Relaxed structures: Ti4NbCo5

Biaxial strain was applied to Ti4NbCo5 in the (100) plane. Positive strain is tensile. Indices refer to the conventional cell of the ordered crystal (P4/mmm). The atoms and the rest of the lattice relaxed, so that the only stress is the imposed one.

Ti4NbCo5 (P4/mmm), spin-polarized, relaxed in PBEsol (VASP):
{"group": "P4/mmm", "cell": {"a": 2.874, "c": 15.452}, "sites": [["Co", "1d", 0.5, 0.5, 0.5], ["Co", "2h", 0.5, 0.5, 0.1175], ["Co", "2h", 0.5, 0.5, 0.303], ["Nb", "1a", 0, 0, 0], ["Ti", "2g", 0, 0, 0.2062], ["Ti", "2g", 0, 0, 0.4023]]}

Ti4NbCo5 (P4/mmm), -0.8% biaxial strain in the (100) plane, spin-polarized, relaxed in PBEsol (VASP):
{"group": "Pmmm", "cell": {"a": 2.85, "b": 2.906, "c": 15.332}, "sites": [["Co", "1h", 0.5, 0.5, 0.5], ["Co", "2t", 0.5, 0.5, 0.1178], ["Co", "2t", 0.5, 0.5, 0.3039], ["Nb", "1a", 0, 0, 0], ["Ti", "2q", 0, 0, 0.2063], ["Ti", "2q", 0, 0, 0.4027]]}

Ti4NbCo5 (P4/mmm), -1.6% biaxial strain in the (100) plane, spin-polarized, relaxed in PBEsol (VASP):
{"group": "Pmmm", "cell": {"a": 2.827, "b": 2.94, "c": 15.209}, "sites": [["Co", "1h", 0.5, 0.5, 0.5], ["Co", "2t", 0.5, 0.5, 0.1182], ["Co", "2t", 0.5, 0.5, 0.3044], ["Nb", "1a", 0, 0, 0], ["Ti", "2q", 0, 0, 0.2061], ["Ti", "2q", 0, 0, 0.4025]]}

Ti4NbCo5 (P4/mmm), -2.4% biaxial strain in the (100) plane, spin-polarized, relaxed in PBEsol (VASP):
{"group": "Pmmm", "cell": {"a": 2.804, "b": 2.989, "c": 15.085}, "sites": [["Co", "1h", 0.5, 0.5, 0.5], ["Co", "2t", 0.5, 0.5, 0.1191], ["Co", "2t", 0.5, 0.5, 0.306], ["Nb", "1a", 0, 0, 0], ["Ti", "2q", 0, 0, 0.2066], ["Ti", "2q", 0, 0, 0.4029]]}

Ti4NbCo5 (P4/mmm), -2.4% biaxial strain in the (100) plane, other dimensions held, spin-polarized, relaxed in PBEsol (VASP):
{"group": "Pmmm", "cell": {"a": 2.804, "b": 2.873, "c": 15.085}, "sites": [["Co", "1h", 0.5, 0.5, 0.5], ["Co", "2t", 0.5, 0.5, 0.1182], ["Co", "2t", 0.5, 0.5, 0.3046], ["Nb", "1a", 0, 0, 0], ["Ti", "2q", 0, 0, 0.207], ["Ti", "2q", 0, 0, 0.4031]]}
